Computed properties of Hg8Ag (I4/mmm)

Hg8Ag was modelled from Au8Ag (I4/mmm) by replacing Au by Hg.

VASP relaxed the cell in r2SCAN, with PBE PAW potentials (Ag, Hg), a 520 eV cutoff, Gaussian smearing of 0.1 eV. A copy was also relaxed with PBEsol (VASP) and the machine-learned potential PET-OMAD-S.

Computing times, on virtual CPUs of a shared Intel Xeon server
Method | k-points | One run
r2SCAN (VASP) | 8×8×8 | not given
r2SCAN (GPAW) | 8×8×8 | 9.6 min on 8 CPUs
PBEsol (VASP) | 8×8×8 | not given
SCAN (VASP) | 8×8×8 | not given
MGGAC (VASP) | 8×8×8 | not given
PET-OMAD-S | n/a | under 1 s on 1 CPU
One run is the wall time to compute the 9-atom cell from scratch, at fixed geometry with those k-points, plus any analysis of its bands, orbitals and charges, which differs between methods.

A machine-learned potential finds that this structure, once disturbed, distorts and gains at least 28 meV per atom. The density of states is a broadened average over interpolated bands, and can be 20% or more from the value at the Fermi level itself.

The crystal is tetragonal (I4/mmm). Its primitive cell in POSCAR format:
Hg8Ag
1.0
-5.0368 5.0368 2.1712
5.0368 -5.0368 2.1712
5.0368 5.0368 -2.1712
Ag Hg
1 8
Direct
0 0 0
0.3406 0.3406 0.6811
0.6594 0.6594 0.3189
0.3406 0.6594 0
0.6594 0.3406 0
0 0.3296 0.3296
0 0.6704 0.6704
0.3296 0 0.3296
0.6704 0 0.6704

Method | Formation energy (eV/atom) | Volume per atom (Å³) | Density of states at E_F (states/eV per atom)
r2SCAN | 0.068 | 24.48 | 0.30
PBEsol | 0.041 | 22.19 | 0.31
PET-OMAD-S | 0.032 | 21.78 | n/a

It has no band gap in r2SCAN, and the states at the Fermi level are mainly Hg s and Hg p. Local-orbital PBEsol in the program SIESTA disagrees on the volume per atom, giving 19.34 Å³.

At 0 K, PET-OMAD-S finds it unstable against strain. In r2SCAN it is unstable against its elements.